Relaxed structures: NiCu2Zn3

Films of NiCu2Zn3 were cut with (110) or (101) faces. Each has the bulk's composition, and bare surfaces. Indices refer to the conventional cell of the ordered crystal (P4/mmm). On the tetragonal axes of the simpler crystal in which Ni and Cu aren't told apart, (110) is of the type {110} and (101) is of the type {301}. The in-plane lattice was held at the bulk's, and all atoms relaxed.

NiCu2Zn3 (P4/mmm), relaxed in r2SCAN (VASP):
{"group": "P4/mmm", "cell": {"a": 2.665, "c": 10.325}, "sites": [["Cu", "2g", 0, 0, 0.3294], ["Ni", "1a", 0, 0, 0], ["Zn", "1d", 0.5, 0.5, 0.5], ["Zn", "2h", 0.5, 0.5, 0.1581]]}

NiCu2Zn3 (P4/mmm), relaxed in PBEsol (VASP):
{"group": "P4/mmm", "cell": {"a": 2.646, "c": 10.363}, "sites": [["Cu", "2g", 0, 0, 0.3298], ["Ni", "1a", 0, 0, 0], ["Zn", "1d", 0.5, 0.5, 0.5], ["Zn", "2h", 0.5, 0.5, 0.1584]]}

The (110) surface of NiCu2Zn3 (P4/mmm), 7.6 Å film, relaxed in r2SCAN (VASP):
24
Lattice="10.3256 0 0 0 3.7694 0 0 0 18.7099" pbc="T T F"
Zn 1.62 0 6.487
Zn 5.163 0 6.546
Zn 8.706 0 6.487
Ni 0 1.885 6.66
Cu 3.388 1.885 6.667
Cu 6.937 1.885 6.667
Ni 0 0 8.416
Cu 3.396 0 8.431
Cu 6.93 0 8.431
Zn 1.632 1.885 8.427
Zn 5.163 1.885 8.409
Zn 8.693 1.885 8.427
Zn 1.632 0 10.283
Zn 5.163 0 10.301
Zn 8.693 0 10.283
Ni 0 1.885 10.294
Cu 3.396 1.885 10.279
Cu 6.93 1.885 10.279
Ni 0 0 12.05
Cu 3.388 0 12.043
Cu 6.937 0 12.043
Zn 1.62 1.885 12.222
Zn 5.163 1.885 12.164
Zn 8.706 1.885 12.222

The (110) surface of NiCu2Zn3 (P4/mmm), 7.6 Å film, relaxed in PBEsol (VASP):
24
Lattice="10.3678 0 0 0 3.7407 0 0 0 18.7099" pbc="T T F"
Zn 1.631 0 6.499
Zn 8.736 0 6.499
Zn 5.184 0 6.551
Ni 0 1.87 6.68
Cu 3.407 1.87 6.686
Cu 6.96 1.87 6.686
Ni 0 0 8.419
Cu 3.413 0 8.44
Cu 6.955 0 8.44
Zn 1.642 1.87 8.433
Zn 5.184 1.87 8.413
Zn 8.726 1.87 8.433
Zn 1.642 0 10.277
Zn 5.184 0 10.296
Zn 8.726 0 10.277
Ni 0 1.87 10.291
Cu 3.413 1.87 10.27
Cu 6.955 1.87 10.27
Ni 0 0 12.03
Cu 3.407 0 12.024
Cu 6.96 0 12.024
Zn 1.631 1.87 12.21
Zn 5.184 1.87 12.159
Zn 8.736 1.87 12.21

The (101) surface of NiCu2Zn3 (P4/mmm), 10.4 Å film, relaxed in r2SCAN (VASP):
24
Lattice="10.6639 0 0 0 2.6654 0 0 0 22.5704" pbc="T T F"
Zn 1.074 1.333 6.58
Cu 6.388 0 6.757
Zn 4.342 1.333 7.111
Ni 9.988 0 7.582
Zn 8.005 1.333 8.147
Cu 2.504 0 8.203
Cu 5.903 0 9.161
Zn 0.542 1.333 9.245
Zn 3.842 1.333 9.911
Ni 9.201 0 9.968
Zn 7.316 1.333 10.844
Cu 1.89 0 10.936
Cu 5.178 0 11.634
Zn 10.417 1.333 11.726
Ni 8.531 0 12.603
Zn 3.226 1.333 12.659
Zn 6.526 1.333 13.325
Cu 1.166 0 13.41
Cu 4.564 0 14.367
Zn 9.727 1.333 14.423
Ni 7.744 0 14.988
Zn 2.726 1.333 15.459
Cu 0.681 0 15.813
Zn 5.994 1.333 15.99

The (101) surface of NiCu2Zn3 (P4/mmm), 10.4 Å film, relaxed in PBEsol (VASP):
24
Lattice="10.699 0 0 0 2.6451 0 0 0 22.5704" pbc="T T F"
Zn 1.064 1.323 6.626
Cu 6.391 0 6.791
Zn 4.349 1.323 7.179
Ni 9.985 0 7.594
Cu 2.501 0 8.245
Zn 8.006 1.323 8.174
Cu 5.91 0 9.187
Zn 0.514 1.323 9.246
Zn 3.862 1.323 9.938
Ni 9.219 0 9.981
Cu 1.884 0 10.911
Zn 7.331 1.323 10.852
Cu 5.207 0 11.659
Zn 10.459 1.323 11.718
Ni 8.572 0 12.59
Zn 3.229 1.323 12.632
Zn 6.577 1.323 13.325
Cu 1.181 0 13.384
Cu 4.59 0 14.325
Zn 9.785 1.323 14.396
Ni 7.806 0 14.977
Zn 2.742 1.323 15.392
Cu 0.701 0 15.779
Zn 6.027 1.323 15.944
